Relaxed structures: Sr2MgZnBi4

One point defect at a time was put into Sr2MgZnBi4: Mg vacancy; Zn-on-Mg antisite. The perfect cell has 32 atoms. Its lattice was held, and the atoms relaxed.

Sr2MgZnBi4 (C2), relaxed in r2SCAN:
{"group": "C2", "cell": {"a": 6.466, "b": 6.466, "c": 12.296, "beta": 105.24}, "sites": [["Bi", "4c", 0.1738, 0.5, 0.3477], ["Bi", "4c", 0.249, 0.7501, 0.9982], ["Mg", "2b", 0, 0.25, 0.5], ["Sr", "4c", 0.1125, 0.0001, 0.2252], ["Zn", "2b", 0, 0.7498, 0.5]]}

Sr2MgZnBi4 (C2), relaxed in PBEsol:
{"group": "C2", "cell": {"a": 6.421, "b": 6.421, "c": 11.911, "beta": 105.64}, "sites": [["Bi", "4c", 0.1699, 0.5001, 0.3399], ["Bi", "4c", 0.2488, 0.7498, 0.9975], ["Mg", "2b", 0, 0.25, 0.5], ["Sr", "4c", 0.1154, 0.9999, 0.2305], ["Zn", "2b", 0, 0.7503, 0.5]]}

Sr2MgZnBi4 (C2), relaxed in r2SCAN+rVV10:
{"group": "C2", "cell": {"a": 6.436, "b": 6.436, "c": 12.14, "beta": 105.37}, "sites": [["Bi", "4c", 0.1726, 0.5, 0.3452], ["Bi", "4c", 0.2489, 0.7501, 0.9979], ["Mg", "2b", 0, 0.25, 0.5], ["Sr", "4c", 0.1133, 0, 0.2268], ["Zn", "2b", 0, 0.7498, 0.5]]}

A neutral Mg vacancy in Sr2MgZnBi4 (C2), 32-atom cell, relaxed in r2SCAN:
{"group": "C2", "cell": {"a": 12.932, "b": 12.932, "c": 12.296, "beta": 105.24}, "sites": [["Bi", "4c", 0.0861, 0.2477, 0.3524], ["Bi", "4c", 0.0869, 0.7503, 0.3487], ["Bi", "4c", 0.1242, 0.3745, 0.9957], ["Bi", "4c", 0.1246, 0.8752, 0.0018], ["Bi", "4c", 0.1247, 0.1242, 0.9994], ["Bi", "4c", 0.1258, 0.6254, 0.0007], ["Bi", "4c", 0.1597, 0.0021, 0.6483], ["Bi", "4c", 0.1628, 0.5002, 0.6505], ["Mg", "2b", 0, 0.6255, 0.5], ["Mg", "4c", 0.2493, 0.375, 0.4954], ["Sr", "4c", 0.0585, 0.0024, 0.2424], ["Sr", "4c", 0.0627, 0.4965, 0.2364], ["Sr", "4c", 0.1868, 0.2478, 0.7568], ["Sr", "4c", 0.1948, 0.7534, 0.7646], ["Zn", "2b", 0, 0.366, 0.5], ["Zn", "2b", 0, 0.8842, 0.5], ["Zn", "4c", 0.2411, 0.125, 0.5005]]}

A neutral Mg vacancy in Sr2MgZnBi4 (C2), 32-atom cell, relaxed in PBEsol:
{"group": "C2", "cell": {"a": 12.843, "b": 12.843, "c": 11.911, "beta": 105.64}, "sites": [["Bi", "4c", 0.0835, 0.7498, 0.3398], ["Bi", "4c", 0.0842, 0.2468, 0.3501], ["Bi", "4c", 0.1239, 0.3747, 0.9944], ["Bi", "4c", 0.1248, 0.875, 0.0017], ["Bi", "4c", 0.1249, 0.1245, 0.9998], ["Bi", "4c", 0.1257, 0.6255, 0.0011], ["Bi", "4c", 0.1601, 0.0027, 0.6509], ["Bi", "4c", 0.1649, 0.5008, 0.6593], ["Mg", "2b", 0, 0.6254, 0.5], ["Mg", "4c", 0.2499, 0.3747, 0.4977], ["Sr", "4c", 0.0586, 0.0025, 0.2441], ["Sr", "4c", 0.0642, 0.4961, 0.2391], ["Sr", "4c", 0.1861, 0.2474, 0.7544], ["Sr", "4c", 0.1946, 0.754, 0.7622], ["Zn", "2b", 0, 0.3704, 0.5], ["Zn", "2b", 0, 0.8801, 0.5], ["Zn", "4c", 0.2454, 0.125, 0.5005]]}

A neutral Zn-on-Mg antisite in Sr2MgZnBi4 (C2), 32-atom cell, relaxed in r2SCAN:
32
Lattice="0 -9.1443 0 9.1443 0 0 -2.2861 -2.2861 11.8638" pbc="T T T"
Bi 0.001 -6.881 0.013
Bi 4.572 -6.832 0.02
Bi 0.001 -2.263 0.022
Bi 4.572 -2.311 0.012
Sr -0.004 -9.142 2.693
Sr 4.575 -9.143 2.668
Sr -0.017 -4.574 2.68
Sr 4.589 -4.573 2.702
Bi 2.288 -6.859 4.117
Bi 2.288 -2.286 4.113
Bi 6.857 -6.817 4.17
Bi 6.858 -2.324 4.167
Mg 2.289 -9.147 5.932
Mg 6.856 -9.143 5.937
Zn 0.012 -6.87 5.932
Zn 4.562 -6.87 5.934
Mg 2.285 -4.57 5.927
Zn 6.856 -4.57 5.932
Zn 0.011 -2.276 5.93
Zn 4.563 -2.277 5.932
Bi 0.001 -9.146 7.747
Bi -0.041 -4.571 7.694
Bi 4.61 -4.572 7.697
Bi 4.572 -9.146 7.751
Sr 2.284 -6.854 9.171
Sr 6.86 -6.842 9.184
Sr 2.285 -2.289 9.196
Sr 6.859 -2.303 9.162
Bi 4.549 -6.859 11.841
Bi -0.026 -2.286 11.844
Bi 0.022 -6.859 11.851
Bi 4.597 -2.286 11.852

A neutral Zn-on-Mg antisite in Sr2MgZnBi4 (C2), 32-atom cell, relaxed in PBEsol:
32
Lattice="0 -9.0813 0 9.0813 0 0 -2.2703 -2.2703 11.4705" pbc="T T T"
Bi 0.002 -6.816 0.014
Bi 4.542 -6.797 0.026
Bi 0.003 -2.26 0.032
Bi 4.542 -2.279 0.021
Sr -0.012 -9.076 2.67
Sr 4.552 -9.079 2.656
Sr -0.024 -4.545 2.672
Sr 4.565 -4.542 2.682
Bi 2.273 -6.813 3.89
Bi 2.272 -2.269 3.881
Bi 6.81 -6.773 3.964
Bi 6.811 -2.305 3.956
Mg 2.274 -9.085 5.735
Mg 6.807 -9.082 5.749
Zn 0.018 -6.829 5.735
Zn 4.526 -6.829 5.742
Mg 2.271 -4.537 5.722
Zn 6.806 -4.536 5.735
Zn 0.018 -2.256 5.728
Zn 4.527 -2.256 5.735
Bi -0.038 -4.539 7.506
Bi 4.575 -4.541 7.515
Bi 0.002 -9.084 7.58
Bi 4.54 -9.083 7.59
Sr 2.265 -6.799 8.801
Sr 6.815 -6.787 8.799
Sr 2.268 -2.281 8.815
Sr 6.813 -2.294 8.789
Bi 4.53 -6.814 11.439
Bi -0.014 -2.271 11.444
Bi 4.55 -2.272 11.449
Bi 0.005 -6.813 11.456

A neutral Zn-on-Mg antisite in Sr2MgZnBi4 (C2), 32-atom cell, relaxed in r2SCAN+rVV10:
32
Lattice="0 -9.1015 0 9.1015 0 0 -2.2754 -2.2754 11.7058" pbc="T T T"
Bi 0 -6.847 0.01
Bi 4.549 -6.802 0.019
Bi 0 -2.254 0.022
Bi 4.55 -2.299 0.012
Sr 4.556 -9.101 2.65
Sr -0.006 -9.099 2.673
Sr -0.019 -4.553 2.663
Sr 4.569 -4.551 2.684
Bi 2.276 -6.827 4.034
Bi 2.276 -2.275 4.031
Bi 6.825 -6.789 4.09
Bi 6.826 -2.314 4.09
Mg 2.275 -4.549 5.845
Mg 2.277 -9.104 5.853
Mg 6.824 -9.101 5.861
Zn 0.012 -6.838 5.853
Zn 4.54 -6.839 5.853
Zn 6.826 -4.551 5.853
Zn 0.013 -2.265 5.852
Zn 4.54 -2.264 5.853
Bi 4.589 -4.551 7.616
Bi -0.037 -4.55 7.616
Bi 0.001 -9.103 7.672
Bi 4.55 -9.102 7.675
Sr 2.273 -6.82 9.033
Sr 6.828 -6.807 9.043
Sr 6.826 -2.294 9.022
Sr 2.275 -2.28 9.056
Bi 0.02 -6.826 11.696
Bi 4.53 -6.826 11.684
Bi -0.024 -2.274 11.686
Bi 4.575 -2.274 11.694
